Relaxed structures: Li3N

One point defect at a time was put into Li3N: Li-on-N antisite; H interstitial. The perfect cell has 24 atoms. Its lattice was held, and the atoms relaxed.

A neutral Li-on-N antisite in Li3N (P63/mmc), 24-atom cell, relaxed in PBEsol (VASP):
{"group": "P-62m", "cell": {"a": 6.103, "c": 6.27}, "sites": [["Li", "1a", 0, 0, 0], ["Li", "2e", 0, 0, 0.3555], ["Li", "3f", 0, 0.6382, 0], ["Li", "3g", 0, 0.6654, 0.5], ["Li", "4h", "1/3", "2/3", 0.3294], ["Li", "6i", 0, 0.3517, 0.1932], ["N", "2c", "1/3", "2/3", 0], ["N", "3g", 0, 0.3373, 0.5]]}

A neutral H interstitial in Li3N (P63/mmc), 24-atom cell, spin-polarized, relaxed in PBEsol (VASP):
{"group": "C2", "cell": {"a": 6.103, "b": 10.571, "c": 6.27, "beta": 90.0}, "sites": [["H", "2b", 0, 0.6691, 0.5], ["Li", "4c", 0, 0.3354, 0.2506], ["Li", "4c", 0, 0.6687, 0.2356], ["Li", "4c", 0, 0.002, 0.7494], ["Li", "4c", 0.161, 0.5077, 0.5728], ["Li", "4c", 0.1613, 0.8299, 0.5724], ["Li", "4c", 0.1635, 0.1688, 0.9216], ["Li", "4c", 0.1681, 0.8369, 0.9214], ["Li", "4c", 0.1684, 0.5004, 0.9218], ["Li", "4c", 0.1777, 0.1687, 0.5727], ["N", "4c", 0.1611, 0.1687, 0.2429], ["N", "4c", 0.1694, 0.8381, 0.2427], ["N", "4c", 0.1694, 0.4993, 0.243]]}
